Relaxed structures: GeBi2S2Te2

Hydrostatic pressure was applied to GeBi2S2Te2. The atoms and the lattice relaxed at each pressure.

GeBi2S2Te2 (R3m), at 0.5 GPa, relaxed in rVV10:
{"group": "R3m", "cell": {"a": 4.19, "c": 39.542}, "sites": [["Bi", "3a", 0, 0, 0.1413], ["Bi", "3a", 0, 0, 0.8716], ["Ge", "3a", 0, 0, 0.9881], ["S", "3a", 0, 0, 0.2948], ["S", "3a", 0, 0, 0.5725], ["Te", "3a", 0, 0, 0.4248], ["Te", "3a", 0, 0, 0.7069]]}

GeBi2S2Te2 (R3m), at 1 GPa, relaxed in rVV10:
{"group": "R3m", "cell": {"a": 4.176, "c": 39.331}, "sites": [["Bi", "3a", 0, 0, 0.1283], ["Bi", "3a", 0, 0, 0.8585], ["Ge", "3a", 0, 0, 0.0119], ["S", "3a", 0, 0, 0.427], ["S", "3a", 0, 0, 0.7055], ["Te", "3a", 0, 0, 0.2934], ["Te", "3a", 0, 0, 0.5753]]}

GeBi2S2Te2 (R3m), at 1.5 GPa, relaxed in rVV10:
{"group": "R3m", "cell": {"a": 4.163, "c": 39.122}, "sites": [["Bi", "3a", 0, 0, 0.1281], ["Bi", "3a", 0, 0, 0.8584], ["Ge", "3a", 0, 0, 0.012], ["S", "3a", 0, 0, 0.4265], ["S", "3a", 0, 0, 0.7057], ["Te", "3a", 0, 0, 0.2939], ["Te", "3a", 0, 0, 0.5755]]}
